Crystal record: HfZr3V4C6N2 (Pm)

This crystal was derived from Ti2Cr2C3N (R-3m; itself made from Ti4C3N by substitution) by replacing Cr by V, then replacing Ti by Hf, then replacing 75% of the Hf by Zr in an ordered pattern.

r2SCAN: meta-GGA DFT (our DFT code), gave the structure
HSE06: hybrid DFT (our DFT code), relaxed for itself
PBEsol: plane-wave DFT (our DFT code), relaxed for itself

Computing times, on virtual CPUs of a shared AMD EPYC server
Method | k-points | One run
r2SCAN (our DFT code) | 9×6×3 | 2 min on 1 CPU
r2SCAN (VASP) | 9×6×3 | not given
PBEsol (our DFT code) | 9×6×3 | 65 s on 1 CPU
r2SCAN+SOC (our DFT code) | 9×6×3 | 2.6 min on 2 CPUs
HISS+SOC (our DFT code) | 9×6×3 | 7.2 min on 16 CPUs
HSE06 (our DFT code) | 9×6×3 | 1.9 min on 6 CPUs
One run is the wall time to compute the 16-atom cell from scratch, at fixed geometry with those k-points, plus any analysis of its bands, orbitals and charges, which differs between methods.

The formation energy's elemental references include diamond-cubic C. HSE06 tends to make a metal's bands too wide and its moments too large, so a GGA is often nearer to measurement. The density of states is a broadened average over interpolated bands, and can be 20% or more from the value at the Fermi level itself.

The crystal is monoclinic (Pm). Its primitive cell in extended XYZ format, in Å:
16
Lattice="-1.5751 -2.7281 0 -4.7242 2.7275 -0.001 1.5731 -0.9082 -9.9453" pbc="T T T"
C -3.166 1.828 -2.675
C -1.556 -0.921 -2.7
C -4.724 0.909 -4.971
C -1.578 0.911 -4.965
C 0.003 -0.002 -7.25
C -3.159 0.005 -7.238
N -4.712 2.72 -0.024
N -3.163 0.007 -0.013
Zr -0.007 -1.815 -8.552
Zr -1.578 0.911 -8.511
Zr -1.574 0.909 -1.44
Hf -4.718 0.905 -1.393
V 0.042 -0.024 -3.869
V -3.19 0.023 -3.912
V -3.196 1.845 -6.07
V -1.533 -0.934 -6.042

Formation energy (eV/atom): r2SCAN gives −0.988, HSE06 gives −0.934, PBEsol gives −0.921
Volume per atom (Å³): r2SCAN gives 10.68, HSE06 gives 10.48, PBEsol gives 10.44
Density of states within 0.4 eV of E_F (states/eV per atom): r2SCAN gives 0.40, HSE06 gives 0.28, PBEsol gives 0.41

It has no band gap in r2SCAN, and the states at the Fermi level are mainly V d. It has none in HISS+SOC or HSE06 either.

At 0 K, PBEsol finds no imaginary vibration at the zone centre.